Relaxed structures: CaCuV4O12

Biaxial strain was applied to CaCuV4O12 in the (001) plane. Positive strain is tensile. Indices refer to the conventional cell of the ordered crystal (P-1). The atoms and the rest of the lattice relaxed, so that the only stress is the imposed one.

CaCuV4O12 (P-1), -1.5% biaxial strain in the (001) plane, spin-polarized, relaxed in PBE (VASP):
{"group": "P-1", "cell": {"a": 5.344, "b": 6.904, "c": 7.284, "alpha": 91.67, "beta": 111.23, "gamma": 100.38}, "sites": [["Ca", "1b", 0, 0, 0.5], ["Cu", "1a", 0, 0, 0], ["O", "2i", 0.161, 0.7622, 0.0412], ["O", "2i", 0.1838, 0.7329, 0.5449], ["O", "2i", 0.2558, 0.1202, 0.2819], ["O", "2i", 0.2883, 0.1193, 0.825], ["O", "2i", 0.4889, 0.5981, 0.8752], ["O", "2i", 0.4889, 0.3859, 0.6199], ["V", "2i", 0.4587, 0.6838, 0.1141], ["V", "2i", 0.485, 0.674, 0.6294]]}

CaCuV4O12 (P-1), -0.75% biaxial strain in the (001) plane, spin-polarized, relaxed in PBE (VASP):
{"group": "P-1", "cell": {"a": 5.385, "b": 6.957, "c": 7.267, "alpha": 91.54, "beta": 111.41, "gamma": 100.38}, "sites": [["Ca", "1b", 0, 0, 0.5], ["Cu", "1a", 0, 0, 0], ["O", "2i", 0.1673, 0.765, 0.0428], ["O", "2i", 0.1914, 0.7379, 0.5448], ["O", "2i", 0.2514, 0.1229, 0.2804], ["O", "2i", 0.286, 0.122, 0.8244], ["O", "2i", 0.4871, 0.387, 0.6195], ["O", "2i", 0.4891, 0.5977, 0.875], ["V", "2i", 0.4606, 0.6839, 0.1145], ["V", "2i", 0.4878, 0.6748, 0.6297]]}

CaCuV4O12 (P-1), +0.75% biaxial strain in the (001) plane, spin-polarized, relaxed in PBE (VASP):
{"group": "P-1", "cell": {"a": 5.467, "b": 7.062, "c": 7.233, "alpha": 91.28, "beta": 111.66, "gamma": 100.38}, "sites": [["Ca", "1b", 0, 0, 0.5], ["Cu", "1a", 0, 0, 0], ["O", "2i", 0.1818, 0.7712, 0.0467], ["O", "2i", 0.2089, 0.7494, 0.546], ["O", "2i", 0.2412, 0.1291, 0.2768], ["O", "2i", 0.2793, 0.1283, 0.8231], ["O", "2i", 0.4837, 0.3889, 0.6184], ["O", "2i", 0.489, 0.5968, 0.8743], ["V", "2i", 0.4656, 0.6842, 0.1155], ["V", "2i", 0.4941, 0.6764, 0.6307]]}

CaCuV4O12 (P-1), +1.5% biaxial strain in the (001) plane, spin-polarized, relaxed in PBE (VASP):
{"group": "P-1", "cell": {"a": 5.507, "b": 7.114, "c": 7.216, "alpha": 91.19, "beta": 111.77, "gamma": 100.38}, "sites": [["Ca", "1b", 0, 0, 0.5], ["Cu", "1a", 0, 0, 0], ["O", "2i", 0.1888, 0.7741, 0.0489], ["O", "2i", 0.2183, 0.7558, 0.5471], ["O", "2i", 0.2356, 0.1327, 0.2747], ["O", "2i", 0.2761, 0.1317, 0.8223], ["O", "2i", 0.483, 0.39, 0.6181], ["O", "2i", 0.4877, 0.5962, 0.8736], ["V", "2i", 0.4677, 0.6843, 0.1161], ["V", "2i", 0.4972, 0.6772, 0.6313]]}

CaCuV4O12 (P-1), +1.5% biaxial strain in the (001) plane, other dimensions held, spin-polarized, relaxed in PBE (VASP):
{"group": "P-1", "cell": {"a": 5.507, "b": 7.114, "c": 7.266, "alpha": 91.42, "beta": 111.81, "gamma": 100.38}, "sites": [["Ca", "1b", 0, 0, 0.5], ["Cu", "1a", 0, 0, 0], ["O", "2i", 0.1902, 0.7748, 0.0497], ["O", "2i", 0.2198, 0.7562, 0.5494], ["O", "2i", 0.2339, 0.1344, 0.2736], ["O", "2i", 0.274, 0.1337, 0.8206], ["O", "2i", 0.4855, 0.3901, 0.6184], ["O", "2i", 0.4869, 0.596, 0.8737], ["V", "2i", 0.4679, 0.6833, 0.1164], ["V", "2i", 0.4976, 0.6762, 0.6321]]}
